Relaxed structures: Sc3Pd2Al3Si

Films of Sc3Pd2Al3Si with (10-10) faces were cut to different thicknesses. Each has the bulk's composition, and bare surfaces. Indices refer to the conventional cell of the ordered crystal (P-62m). The in-plane lattice was held at the bulk's, and all atoms relaxed.

Sc3Pd2Al3Si (P-62m), relaxed in r2SCAN:
{"group": "P-62m", "cell": {"a": 7.101, "c": 3.613}, "sites": [["Al", "3g", 0, 0.2619, 0.5], ["Pd", "2d", "1/3", "2/3", 0.5], ["Sc", "3f", 0, 0.6042, 0], ["Si", "1a", 0, 0, 0]]}

Sc3Pd2Al3Si (P-62m), relaxed in r2SCAN+SOC:
{"group": "P-62m", "cell": {"a": 7.099, "c": 3.614}, "sites": [["Al", "3g", 0, 0.262, 0.5], ["Pd", "2d", "1/3", "2/3", 0.5], ["Sc", "3f", 0, 0.6042, 0], ["Si", "1a", 0, 0, 0]]}

The (10-10) surface of Sc3Pd2Al3Si (P-62m), 6.1 Å film, relaxed in r2SCAN:
9
Lattice="7.1008 0 0 0 3.6132 0 0 0 17.8323" pbc="T T F"
Sc 5.002 0 6.587
Pd 7.071 1.807 7.047
Al 2.624 1.807 7.211
Sc 0.767 0 8.916
Si 3.542 0 8.916
Al 5.35 1.807 8.916
Al 2.624 1.807 10.622
Pd 7.071 1.807 10.786
Sc 5.002 0 11.245

The (10-10) surface of Sc3Pd2Al3Si (P-62m), 6.1 Å film, relaxed in PBEsol:
9
Lattice="7.0676 0 0 0 3.5831 0 0 0 17.8323" pbc="T T F"
Sc 4.987 0 6.605
Pd 7.041 1.792 7.048
Al 2.602 1.792 7.189
Sc 0.761 0 8.916
Si 3.516 0 8.916
Al 5.333 1.792 8.916
Al 2.602 1.792 10.643
Pd 7.041 1.792 10.784
Sc 4.987 0 11.228

The (10-10) surface of Sc3Pd2Al3Si (P-62m), 6.1 Å film, relaxed in r2SCAN+SOC:
9
Lattice="7.0995 0 0 0 3.6142 0 0 0 17.8323" pbc="T T F"
Sc 5.002 0 6.587
Pd 7.07 1.807 7.047
Al 2.624 1.807 7.211
Sc 0.765 0 8.916
Si 3.541 0 8.916
Al 5.349 1.807 8.916
Al 2.624 1.807 10.622
Pd 7.07 1.807 10.785
Sc 5.002 0 11.245

The (10-10) surface of Sc3Pd2Al3Si (P-62m), 12.2 Å film, relaxed in r2SCAN:
18
Lattice="7.1008 0 0 0 3.6132 0 0 0 23.9529" pbc="T T F"
Sc 5.028 0 6.585
Pd 7.069 1.807 7.039
Al 2.609 1.807 7.172
Sc 0.74 0 8.902
Si 3.535 0 8.873
Al 5.368 1.807 8.946
Al 2.644 1.807 10.508
Pd 0 1.807 10.932
Sc 4.958 0 11.353
Sc 1.408 0 12.6
Pd 3.551 1.807 13.021
Al 6.194 1.807 13.445
Al 1.818 1.807 15.007
Sc 4.291 0 15.051
Si 7.086 0 15.08
Al 6.16 1.807 16.781
Pd 3.519 1.807 16.914
Sc 1.478 0 17.368

The (10-10) surface of Sc3Pd2Al3Si (P-62m), 12.2 Å film, relaxed in PBEsol:
18
Lattice="7.0676 0 0 0 3.5831 0 0 0 23.9529" pbc="T T F"
Sc 5.016 0 6.616
Pd 7.041 1.792 7.055
Al 2.588 1.792 7.166
Sc 0.74 0 8.917
Si 3.514 0 8.882
Al 5.356 1.792 8.963
Al 2.621 1.792 10.527
Pd 0 1.792 10.941
Sc 4.929 0 11.349
Sc 1.395 0 12.604
Pd 3.533 1.792 13.012
Al 6.155 1.792 13.426
Sc 4.274 0 15.036
Al 1.822 1.792 14.99
Si 7.048 0 15.071
Al 6.122 1.792 16.787
Pd 3.508 1.792 16.898
Sc 1.482 0 17.337

The (10-10) surface of Sc3Pd2Al3Si (P-62m), 12.2 Å film, relaxed in r2SCAN+SOC:
18
Lattice="7.0995 0 0 0 3.6142 0 0 0 23.9529" pbc="T T F"
Sc 5.028 0 6.585
Pd 7.068 1.807 7.04
Al 2.608 1.807 7.172
Sc 0.74 0 8.903
Si 3.534 0 8.873
Al 5.367 1.807 8.946
Al 2.644 1.807 10.508
Pd 0.001 1.807 10.933
Sc 4.958 0 11.353
Sc 1.408 0 12.6
Pd 3.55 1.807 13.02
Al 6.193 1.807 13.445
Sc 4.29 0 15.05
Al 1.817 1.807 15.007
Si 7.084 0 15.08
Al 6.158 1.807 16.781
Pd 3.518 1.807 16.912
Sc 1.478 0 17.368

The (10-10) surface of Sc3Pd2Al3Si (P-62m), 18.4 Å film, relaxed in r2SCAN:
27
Lattice="7.1008 0 0 0 3.6132 0 0 0 30.0735" pbc="T T F"
Sc 5.017 0 6.569
Pd 7.058 1.807 7.027
Al 2.597 1.807 7.156
Sc 0.732 0 8.887
Si 3.528 0 8.857
Al 5.362 1.807 8.935
Al 2.637 1.807 10.489
Pd 7.098 1.807 10.93
Sc 4.951 0 11.331
Sc 1.422 0 12.588
Pd 3.564 1.807 13.002
Al 6.192 1.807 13.421
Si 0.019 0 15.037
Sc 4.31 0 15.037
Al 1.867 1.807 15.037
Al 6.192 1.807 16.652
Pd 3.564 1.807 17.072
Sc 1.422 0 17.485
Sc 4.951 0 18.743
Pd 7.098 1.807 19.144
Al 2.637 1.807 19.584
Al 5.362 1.807 21.138
Sc 0.732 0 21.187
Si 3.528 0 21.217
Al 2.597 1.807 22.917
Pd 7.058 1.807 23.047
Sc 5.017 0 23.504

The (10-10) surface of Sc3Pd2Al3Si (P-62m), 18.4 Å film, relaxed in PBEsol:
27
Lattice="7.0676 0 0 0 3.5831 0 0 0 30.0735" pbc="T T F"
Sc 5.004 0 6.613
Pd 7.031 1.792 7.056
Al 2.577 1.792 7.165
Sc 0.733 0 8.915
Si 3.508 0 8.881
Al 5.351 1.792 8.965
Al 2.615 1.792 10.522
Pd 7.065 1.792 10.95
Sc 4.922 0 11.34
Sc 1.411 0 12.606
Pd 3.545 1.792 13.009
Al 6.153 1.792 13.415
Si 0.017 0 15.037
Sc 4.295 0 15.037
Al 1.873 1.792 15.037
Al 6.153 1.792 16.659
Pd 3.545 1.792 17.064
Sc 1.411 0 17.467
Sc 4.922 0 18.733
Pd 7.065 1.792 19.123
Al 2.615 1.792 19.552
Al 5.351 1.792 21.109
Sc 0.733 0 21.158
Si 3.508 0 21.193
Al 2.577 1.792 22.909
Pd 7.031 1.792 23.018
Sc 5.004 0 23.461

The (10-10) surface of Sc3Pd2Al3Si (P-62m), 18.4 Å film, relaxed in r2SCAN+SOC:
27
Lattice="7.0995 0 0 0 3.6142 0 0 0 30.0735" pbc="T T F"
Sc 5.016 0 6.57
Pd 7.056 1.807 7.028
Al 2.595 1.807 7.156
Sc 0.731 0 8.889
Si 3.526 0 8.857
Al 5.361 1.807 8.936
Al 2.637 1.807 10.49
Pd 7.098 1.807 10.931
Sc 4.95 0 11.331
Sc 1.423 0 12.589
Pd 3.564 1.807 13.002
Al 6.192 1.807 13.421
Si 0.019 0 15.037
Sc 4.309 0 15.037
Al 1.868 1.807 15.037
Al 6.192 1.807 16.652
Pd 3.564 1.807 17.072
Sc 1.423 0 17.484
Sc 4.95 0 18.743
Pd 7.098 1.807 19.143
Al 2.637 1.807 19.584
Al 5.361 1.807 21.138
Sc 0.731 0 21.185
Si 3.526 0 21.217
Al 2.595 1.807 22.917
Pd 7.056 1.807 23.045
Sc 5.016 0 23.504
